Computed properties of Ag2ZnIn (I-4m2)

The starting structure is a calculated one from the Alexandria database (agm003167579).

How was it computed?
The geometry is from r2SCAN (our DFT code, 500 eV cutoff) under symmetry constraints. Values from PBEsol (our DFT code) follow a separate relaxation.

Computing times, on virtual CPUs of a shared AMD EPYC server
Method | k-points | One run
r2SCAN (our DFT code) | 13×13×13 | 70 s on 1 CPU
PBEsol (our DFT code) | 13×13×13 | 62 s on 1 CPU
r2SCAN+D3(BJ) (GPAW) | 13×13×13 | not given
HSE06 (our DFT code) | 11×11×11 | 61 s on 8 CPUs
HSE03 (our DFT code) | 11×11×11 | 69 s on 8 CPUs
One run is the wall time to compute the 4-atom cell from scratch, at fixed geometry with those k-points, plus any analysis of its bands, orbitals and charges, which differs between methods.

The plasma energy is the unscreened one, from the bands' slopes on the Fermi surface, which was sampled on a fine grid of its own, and not on the k-mesh. It is not the plasmon's energy, which is shifted by transitions between bands. Among metals that have been measured, Drude fits to optical data mostly come within 10% of such values for simple and noble metals. They are up to about 40% lower for transition metals and their compounds, and lower still for strongly correlated ones. The mean over directions is a root mean square. The resistivity is only the part that phonons cause in a perfect, ordered crystal, by the Boltzmann equation with harmonic phonons and no thermal expansion. In tests, half of 74 compounds measured 1.1 to 2 times r2SCAN's value, or 1.2 to 2.1 times PBEsol's, in part from their defects. A quarter measured more, carbides often several times as much, and a few about a third less than was computed. The mean over directions is the inverse of the mean conductivity, and is near a polycrystal's value.

Where are the atoms?
data_Ag2ZnIn
_symmetry_space_group_name_H-M 'I-4m2'
_symmetry_Int_Tables_number 119
_cell_length_a 4.163
_cell_length_b 4.163
_cell_length_c 8.217
_cell_angle_alpha 90
_cell_angle_beta 90
_cell_angle_gamma 90
loop_
_atom_site_label
_atom_site_fract_x
_atom_site_fract_y
_atom_site_fract_z
Zn1 0 0 0.5
Ag1 0 0 0
Ag2 0.5 0 0.25
In1 0 0.5 0.25

What does the calculation predict?
Property | Method and value
Formation energy (eV/atom) | r2SCAN gives 0.015, PBEsol gives −0.012
Volume per atom (Å³) | r2SCAN gives 17.80, PBEsol gives 17.29
Resistivity from phonons at 300 K (mean over directions), in μΩ cm | r2SCAN gives 10.8, PBEsol gives 10.0
Drude plasma energy (mean over directions), in eV | r2SCAN gives 7.33, PBEsol gives 7.29

It has no band gap in r2SCAN. It has none in HSE06 or HSE03 either. SOGGA11 in the program VASP disagrees on the volume per atom, giving 19.21 Å³.

What is known of its stability?
At 0 K, r2SCAN finds no imaginary vibration in a supercell of 256 atoms.